Relaxed structures: Ga4PAs3

In Ga4PAs3, one P atom in 4 was replaced by N, Si or S. All runs used one cell of 32 atoms, in which the atoms and the lattice relaxed.

Ga4PAs3 (P-4m2), relaxed in r2SCAN+D4:
{"group": "P-4m2", "cell": {"a": 3.955, "c": 11.163}, "sites": [["As", "1a", 0, 0, 0], ["As", "2f", 0.5, 0.5, 0.2543], ["Ga", "2g", 0, 0.5, 0.3815], ["Ga", "2g", 0, 0.5, 0.8728], ["P", "1d", 0, 0, 0.5]]}

N substituting for P in Ga4PAs3 (P-4m2), 1 in 4, relaxed in r2SCAN:
{"group": "I-4m2", "cell": {"a": 7.868, "c": 22.099}, "sites": [["As", "2c", 0, 0.5, 0.25], ["As", "2d", 0, 0.5, 0.75], ["As", "4e", 0, 0, 0.2555], ["As", "16j", 0.243, 0.2435, 0.1202], ["Ga", "8i", 0, 0.2196, 0.9485], ["Ga", "8i", 0, 0.2467, 0.1879], ["Ga", "8i", 0, 0.2531, 0.4407], ["Ga", "8i", 0, 0.2578, 0.682], ["N", "2a", 0, 0, 0], ["P", "2b", 0, 0, 0.5], ["P", "4f", 0, 0.5, 0.5007]]}

N substituting for P in Ga4PAs3 (P-4m2), 1 in 4, relaxed in PBEsol:
{"group": "I-4m2", "cell": {"a": 7.86, "c": 22.038}, "sites": [["As", "2c", 0, 0.5, 0.25], ["As", "2d", 0, 0.5, 0.75], ["As", "4e", 0, 0, 0.2558], ["As", "16j", 0.2428, 0.2432, 0.12], ["Ga", "8i", 0, 0.2192, 0.9488], ["Ga", "8i", 0, 0.2464, 0.188], ["Ga", "8i", 0, 0.2534, 0.4409], ["Ga", "8i", 0, 0.2582, 0.6817], ["N", "2a", 0, 0, 0], ["P", "2b", 0, 0, 0.5], ["P", "4f", 0, 0.5, 0.5011]]}

N substituting for P in Ga4PAs3 (P-4m2), 1 in 4, relaxed in r2SCAN+D4:
{"group": "I-4m2", "cell": {"a": 7.837, "c": 22.006}, "sites": [["As", "2c", 0, 0.5, 0.25], ["As", "2d", 0, 0.5, 0.75], ["As", "4e", 0, 0, 0.2556], ["As", "16j", 0.2429, 0.2434, 0.1202], ["Ga", "8i", 0, 0.2197, 0.9486], ["Ga", "8i", 0, 0.2465, 0.188], ["Ga", "8i", 0, 0.2531, 0.4407], ["Ga", "8i", 0, 0.258, 0.6819], ["N", "2a", 0, 0, 0], ["P", "2b", 0, 0, 0.5], ["P", "4f", 0, 0.5, 0.5009]]}

Si substituting for P in Ga4PAs3 (P-4m2), 1 in 4, relaxed in r2SCAN:
{"group": "I-4m2", "cell": {"a": 7.93, "c": 22.6}, "sites": [["As", "2c", 0, 0.5, 0.25], ["As", "2d", 0, 0.5, 0.75], ["As", "4e", 0, 0, 0.2479], ["As", "16j", 0.2473, 0.2492, 0.6233], ["Ga", "8i", 0, 0.2472, 0.6876], ["Ga", "8i", 0, 0.2492, 0.9405], ["Ga", "8i", 0, 0.2506, 0.4411], ["Ga", "8i", 0, 0.2517, 0.1854], ["P", "2b", 0, 0, 0.5], ["P", "4f", 0, 0.5, 0.5007], ["Si", "2a", 0, 0, 0]]}

Si substituting for P in Ga4PAs3 (P-4m2), 1 in 4, relaxed in PBEsol:
{"group": "I-4m2", "cell": {"a": 7.917, "c": 22.554}, "sites": [["As", "2c", 0, 0.5, 0.25], ["As", "2d", 0, 0.5, 0.75], ["As", "4e", 0, 0, 0.2477], ["As", "16j", 0.2471, 0.2492, 0.6231], ["Ga", "8i", 0, 0.2469, 0.6876], ["Ga", "8i", 0, 0.2494, 0.9407], ["Ga", "8i", 0, 0.2506, 0.4413], ["Ga", "8i", 0, 0.2519, 0.1852], ["P", "2b", 0, 0, 0.5], ["P", "4f", 0, 0.5, 0.5007], ["Si", "2a", 0, 0, 0]]}

Si substituting for P in Ga4PAs3 (P-4m2), 1 in 4, relaxed in r2SCAN+D4:
{"group": "I-4m2", "cell": {"a": 7.897, "c": 22.509}, "sites": [["As", "2c", 0, 0.5, 0.25], ["As", "2d", 0, 0.5, 0.75], ["As", "4e", 0, 0, 0.2479], ["As", "16j", 0.2473, 0.2491, 0.6233], ["Ga", "8i", 0, 0.2471, 0.6876], ["Ga", "8i", 0, 0.2493, 0.9405], ["Ga", "8i", 0, 0.2506, 0.4412], ["Ga", "8i", 0, 0.2518, 0.1853], ["P", "2b", 0, 0, 0.5], ["P", "4f", 0, 0.5, 0.5007], ["Si", "2a", 0, 0, 0]]}

S substituting for P in Ga4PAs3 (P-4m2), 1 in 4, relaxed in r2SCAN:
{"group": "I-4m2", "cell": {"a": 7.993, "c": 22.346}, "sites": [["As", "2c", 0, 0.5, 0.25], ["As", "2d", 0, 0.5, 0.75], ["As", "4e", 0, 0, 0.2506], ["As", "16j", 0.249, 0.2499, 0.1227], ["Ga", "8i", 0, 0.2485, 0.4406], ["Ga", "8i", 0, 0.2489, 0.1868], ["Ga", "8i", 0, 0.2511, 0.6861], ["Ga", "8i", 0, 0.2585, 0.94], ["P", "2b", 0, 0, 0.5], ["P", "4f", 0, 0.5, 0.0013], ["S", "2a", 0, 0, 0]]}

S substituting for P in Ga4PAs3 (P-4m2), 1 in 4, relaxed in PBEsol:
{"group": "I-4m2", "cell": {"a": 7.983, "c": 22.301}, "sites": [["As", "2c", 0, 0.5, 0.25], ["As", "2d", 0, 0.5, 0.75], ["As", "4e", 0, 0, 0.251], ["As", "16j", 0.2486, 0.25, 0.1227], ["Ga", "8i", 0, 0.2484, 0.4407], ["Ga", "8i", 0, 0.2487, 0.187], ["Ga", "8i", 0, 0.2516, 0.6858], ["Ga", "8i", 0, 0.2581, 0.94], ["P", "2b", 0, 0, 0.5], ["P", "4f", 0, 0.5, 0.0014], ["S", "2a", 0, 0, 0]]}

S substituting for P in Ga4PAs3 (P-4m2), 1 in 4, relaxed in r2SCAN+D4:
{"group": "I-4m2", "cell": {"a": 7.962, "c": 22.227}, "sites": [["As", "2c", 0, 0.5, 0.25], ["As", "2d", 0, 0.5, 0.75], ["As", "4e", 0, 0, 0.2507], ["As", "16j", 0.249, 0.2498, 0.1226], ["Ga", "8i", 0, 0.2485, 0.4406], ["Ga", "8i", 0, 0.2489, 0.1868], ["Ga", "8i", 0, 0.2513, 0.686], ["Ga", "8i", 0, 0.2585, 0.9402], ["P", "2b", 0, 0, 0.5], ["P", "4f", 0, 0.5, 0.0013], ["S", "2a", 0, 0, 0]]}
